Orthorhombic Ca4Au4As3P from first principles

Ca4Au4As3P was modelled from CaAuAs (P-6m2) by replacing 25% of the As by P in an ordered pattern.

How was it computed?
The DFT code relaxed the cell in r2SCAN, with the DFT code's soft PAW datasets, plane waves to 500 eV, Gaussian smearing of 0.1 eV. A copy was also relaxed with PBEsol and the machine-learned potential PET-OMAD-S.

Computing times, on virtual CPUs of a shared AMD EPYC server
Method | k-points | One run
r2SCAN | 5×5×5 | 2 min on 1 CPU
PBEsol | 5×5×5 | 80 s on 1 CPU
r2SCAN+SOC | 5×5×5 | 2.7 min on 2 CPUs
HSE06 | 5×5×5 | 3.2 min on 8 CPUs
HISS | 5×5×5 | 2.9 min on 8 CPUs
PET-OMAD-S | n/a | under 1 s on 1 CPU
One run is the wall time to compute the 12-atom cell from scratch, at fixed geometry with those k-points, plus any analysis of its bands, orbitals and charges, which differs between methods.

The formation energy's elemental references include orthorhombic P. The density of states is a broadened average over interpolated bands, and can be 20% or more from the value at the Fermi level itself.

Where are the atoms?
data_Ca4Au4As3P
_symmetry_space_group_name_H-M 'Fmm2'
_symmetry_Int_Tables_number 42
_cell_length_a 8.257
_cell_length_b 8.657
_cell_length_c 14.98
_cell_angle_alpha 90
_cell_angle_beta 90
_cell_angle_gamma 90
loop_
_atom_site_label
_atom_site_fract_x
_atom_site_fract_y
_atom_site_fract_z
Ca1 0.25 0.25 0.0003
Ca2 0.2487 0 0.2496
P1 0 0 0.5834
As1 0 0.2476 0.3326
As2 0 0 0.0849
Au1 0 0.26 0.1635
Au2 0 0 0.9164
Au3 0 0 0.4232

What does the calculation predict?
Formation energy (eV/atom): r2SCAN gives −0.965, PBEsol gives −0.864, PET-OMAD-S gives −0.850
Volume per atom (Å³): r2SCAN gives 22.31, PBEsol gives 21.77, PET-OMAD-S gives 21.72
Bulk modulus (GPa): PBEsol gives 70, PET-OMAD-S gives 69
Density of states within 0.4 eV of E_F (states/eV per atom): r2SCAN gives 0.21, PBEsol gives 0.27
Shear modulus (GPa): PBEsol gives 30, PET-OMAD-S gives 30

It has no band gap in r2SCAN. It has none in HSE06 or HISS either.

What is known of its stability?
At 0 K, r2SCAN finds no imaginary vibration at the zone centre.